Relaxed structures: ZrCoGe2

In ZrCoGe2, every Co atom was replaced by Ni, Cu or Pt. Each began in the structure of ZrCoGe2, and the atoms and the lattice relaxed within its symmetry.

ZrCoGe2 (P4/nmm), relaxed in vdW-DF3-opt1 (Quantum ESPRESSO):
{"group": "P4/nmm", "origin": 2, "cell": {"a": 3.771, "c": 8.836}, "sites": [["Co", "2a", 0.25, 0.75, 0], ["Ge", "2b", 0.25, 0.75, 0.5], ["Ge", "2c", 0.25, 0.25, 0.1575], ["Zr", "2c", 0.25, 0.25, 0.7478]]}

ZrCoGe2 (P4/nmm), relaxed in LDA (VASP):
{"group": "P4/nmm", "origin": 2, "cell": {"a": 3.752, "c": 8.745}, "sites": [["Co", "2a", 0.25, 0.75, 0], ["Ge", "2b", 0.25, 0.75, 0.5], ["Ge", "2c", 0.25, 0.25, 0.1579], ["Zr", "2c", 0.25, 0.25, 0.7488]]}

ZrCoGe2 (P4/nmm), relaxed in r2SCAN+rVV10 (our DFT code):
{"group": "P4/nmm", "origin": 2, "cell": {"a": 3.77, "c": 8.919}, "sites": [["Co", "2a", 0.25, 0.75, 0], ["Ge", "2b", 0.25, 0.75, 0.5], ["Ge", "2c", 0.25, 0.25, 0.1541], ["Zr", "2c", 0.25, 0.25, 0.7462]]}

ZrCoGe2 (P4/nmm), relaxed in HSE06 (our DFT code):
{"group": "P4/nmm", "origin": 2, "cell": {"a": 3.783, "c": 8.855}, "sites": [["Co", "2a", 0.25, 0.75, 0], ["Ge", "2b", 0.25, 0.75, 0.5], ["Ge", "2c", 0.25, 0.25, 0.1527], ["Zr", "2c", 0.25, 0.25, 0.7475]]}

ZrNiGe2 (P4/nmm), relaxed in vdW-DF3-opt1 (Quantum ESPRESSO):
{"group": "P4/nmm", "origin": 2, "cell": {"a": 3.786, "c": 8.862}, "sites": [["Ge", "2b", 0.25, 0.75, 0.5], ["Ge", "2c", 0.25, 0.25, 0.1616], ["Ni", "2a", 0.25, 0.75, 0], ["Zr", "2c", 0.25, 0.25, 0.7451]]}

ZrNiGe2 (P4/nmm), relaxed in r2SCAN+rVV10 (our DFT code):
{"group": "P4/nmm", "origin": 2, "cell": {"a": 3.784, "c": 8.939}, "sites": [["Ge", "2b", 0.25, 0.75, 0.5], ["Ge", "2c", 0.25, 0.25, 0.1579], ["Ni", "2a", 0.25, 0.75, 0], ["Zr", "2c", 0.25, 0.25, 0.7437]]}

ZrNiGe2 (P4/nmm), relaxed in HSE06 (our DFT code):
{"group": "P4/nmm", "origin": 2, "cell": {"a": 3.83, "c": 8.763}, "sites": [["Ge", "2b", 0.25, 0.75, 0.5], ["Ge", "2c", 0.25, 0.25, 0.1574], ["Ni", "2a", 0.25, 0.75, 0], ["Zr", "2c", 0.25, 0.25, 0.7483]]}

ZrCuGe2 (P4/nmm), relaxed in vdW-DF3-opt1 (Quantum ESPRESSO):
{"group": "P4/nmm", "origin": 2, "cell": {"a": 3.776, "c": 9.079}, "sites": [["Cu", "2a", 0.25, 0.75, 0], ["Ge", "2b", 0.25, 0.75, 0.5], ["Ge", "2c", 0.25, 0.25, 0.1745], ["Zr", "2c", 0.25, 0.25, 0.7385]]}

ZrCuGe2 (P4/nmm), relaxed in r2SCAN+rVV10 (our DFT code):
{"group": "P4/nmm", "origin": 2, "cell": {"a": 3.778, "c": 9.151}, "sites": [["Cu", "2a", 0.25, 0.75, 0], ["Ge", "2b", 0.25, 0.75, 0.5], ["Ge", "2c", 0.25, 0.25, 0.171], ["Zr", "2c", 0.25, 0.25, 0.7381]]}

ZrPtGe2 (P4/nmm), relaxed in vdW-DF3-opt1 (Quantum ESPRESSO):
{"group": "P4/nmm", "origin": 2, "cell": {"a": 3.876, "c": 9.111}, "sites": [["Ge", "2b", 0.25, 0.75, 0.5], ["Ge", "2c", 0.25, 0.25, 0.1945], ["Pt", "2a", 0.25, 0.75, 0], ["Zr", "2c", 0.25, 0.25, 0.7381]]}

ZrPtGe2 (P4/nmm), relaxed in LDA (VASP):
{"group": "P4/nmm", "origin": 2, "cell": {"a": 3.847, "c": 9.049}, "sites": [["Ge", "2b", 0.25, 0.75, 0.5], ["Ge", "2c", 0.25, 0.25, 0.1944], ["Pt", "2a", 0.25, 0.75, 0], ["Zr", "2c", 0.25, 0.25, 0.7377]]}

ZrPtGe2 (P4/nmm), relaxed in r2SCAN+rVV10 (our DFT code):
{"group": "P4/nmm", "origin": 2, "cell": {"a": 3.869, "c": 9.193}, "sites": [["Ge", "2b", 0.25, 0.75, 0.5], ["Ge", "2c", 0.25, 0.25, 0.1894], ["Pt", "2a", 0.25, 0.75, 0], ["Zr", "2c", 0.25, 0.25, 0.7358]]}

ZrPtGe2 (P4/nmm), relaxed in HSE06 (our DFT code):
{"group": "P4/nmm", "origin": 2, "cell": {"a": 3.883, "c": 9.13}, "sites": [["Ge", "2b", 0.25, 0.75, 0.5], ["Ge", "2c", 0.25, 0.25, 0.19], ["Pt", "2a", 0.25, 0.75, 0], ["Zr", "2c", 0.25, 0.25, 0.7368]]}

ZrPtGe2 (P4/nmm), held on the lattice of ZrCoGe2, relaxed in r2SCAN (our DFT code):
{"group": "P4/nmm", "origin": 2, "cell": {"a": 3.78, "c": 8.96}, "sites": [["Ge", "2b", 0.25, 0.75, 0.5], ["Ge", "2c", 0.25, 0.25, 0.1964], ["Pt", "2a", 0.25, 0.75, 0], ["Zr", "2c", 0.25, 0.25, 0.7352]]}

ZrPtGe2 (P4/nmm), held on the lattice of ZrCoGe2, relaxed in PBEsol (our DFT code):
{"group": "P4/nmm", "origin": 2, "cell": {"a": 3.768, "c": 8.804}, "sites": [["Ge", "2b", 0.25, 0.75, 0.5], ["Ge", "2c", 0.25, 0.25, 0.2017], ["Pt", "2a", 0.25, 0.75, 0], ["Zr", "2c", 0.25, 0.25, 0.737]]}

ZrPtGe2 (P4/nmm), held on the lattice of ZrCoGe2, relaxed in vdW-DF3-opt1 (Quantum ESPRESSO):
{"group": "P4/nmm", "origin": 2, "cell": {"a": 3.771, "c": 8.836}, "sites": [["Ge", "2b", 0.25, 0.75, 0.5], ["Ge", "2c", 0.25, 0.25, 0.2023], ["Pt", "2a", 0.25, 0.75, 0], ["Zr", "2c", 0.25, 0.25, 0.7369]]}

ZrPtGe2 (P4/nmm), held on the lattice of ZrCoGe2, relaxed in LDA (VASP):
{"group": "P4/nmm", "origin": 2, "cell": {"a": 3.751, "c": 8.745}, "sites": [["Ge", "2b", 0.25, 0.75, 0.5], ["Ge", "2c", 0.25, 0.25, 0.2031], ["Pt", "2a", 0.25, 0.75, 0], ["Zr", "2c", 0.25, 0.25, 0.7371]]}

ZrPtGe2 (P4/nmm), held on the lattice of ZrCoGe2, relaxed in r2SCAN+rVV10 (our DFT code):
{"group": "P4/nmm", "origin": 2, "cell": {"a": 3.77, "c": 8.919}, "sites": [["Ge", "2b", 0.25, 0.75, 0.5], ["Ge", "2c", 0.25, 0.25, 0.1974], ["Pt", "2a", 0.25, 0.75, 0], ["Zr", "2c", 0.25, 0.25, 0.7355]]}

ZrPtGe2 (P4/nmm), held on the lattice of ZrCoGe2, relaxed in HSE06 (our DFT code):
{"group": "P4/nmm", "origin": 2, "cell": {"a": 3.783, "c": 8.855}, "sites": [["Ge", "2b", 0.25, 0.75, 0.5], ["Ge", "2c", 0.25, 0.25, 0.1986], ["Pt", "2a", 0.25, 0.75, 0], ["Zr", "2c", 0.25, 0.25, 0.7364]]}
